Computed properties of Zr2FePtAs2 (I-42d)

Zr2FePtAs2 was modelled from Zr2FePtSb2 (I-42d) by replacing Sb by As.

How was it computed?
HSE06: hybrid DFT (VASP), gave the structure
r2SCAN: meta-GGA DFT (VASP), relaxed for itself
MACE-MPA-0: machine-learned potential, relaxed for itself
MS0: meta-GGA DFT (VASP), at the HSE06 geometry

Computing times, on virtual CPUs of a shared Intel Xeon server
Method | k-points | One run
HSE06 (VASP) | 3×3×3 | not given
r2SCAN (VASP) | 5×5×5 | not given
MS0 (VASP) | 5×5×5 | not given
MACE-MPA-0 | n/a | under 1 s on 1 CPU
PBEsol+DMFT (w2dynamics) | 6×6×6 | 7.4 min on 8 CPUs
One run is the wall time to compute the 12-atom cell from scratch, at fixed geometry with those k-points, plus any analysis of its bands, orbitals and charges, which differs between methods. Semilocal runs correct the energies, forces and stresses of HSE06 (VASP) for a coarse k-mesh, and a single run's time leaves them out. DMFT's k-points and times are for primitive cells, which can have fewer atoms, and one run covers its bands and all the iterations of its loop.

The properties listed below are for a state with no moment on Fe. Spin-orbit coupling is left out of the properties listed below, though the crystal holds Pt. MS0 is the first meta-GGA “made simple”. MS0 typically makes a semiconductor's gap 0.6 eV too narrow. The HSE06 k-mesh is coarse, which can put its gap about 0.05 eV off.

Where are the atoms?
The crystal is tetragonal, I-42d (No. 122), with a = 6.000 Å, c = 11.796 Å. Its sites are Fe 4a (0, 0, 0); Zr 8d (1/4, 0.268, 0.3750); As 8d (0.232, 1/4, 0.1250); Pt 4b (0, 0, 1/2).

What does the calculation predict?
Property | Method and value
Band gap (eV) | HSE06 gives 1.61, r2SCAN gives 0.96, MS0 gives 0.80
Formation energy (eV/atom) | HSE06 gives −0.805, r2SCAN gives −0.881, MACE-MPA-0 gives −0.751
Volume per atom (Å³) | HSE06 gives 17.70, r2SCAN gives 18.04, MACE-MPA-0 gives 18.13
Bulk modulus (GPa) | MACE-MPA-0 gives 153
Harmonic-mean electron mass (m_e) | r2SCAN gives 0.340
Harmonic-mean hole mass (m_e) | r2SCAN gives 1.08

In HSE06 the gap is indirect. Dynamical mean-field theory (PBEsol+DMFT in w2dynamics; U = 6.6 eV and J = 0.82 eV on Fe d; a static U of 2 eV on As p) describes the paramagnet at 600 K. Such results depend on U and J, and a gap is typically 0.6 eV off. The paramagnet is an insulator, whose states are 60% Fe d just below the gap and 24% just above. It has a gap of about 0.8 eV and no large unscreened d moment.

What is known of its stability?
At 0 K, MACE-MPA-0 finds no imaginary vibration at the zone centre.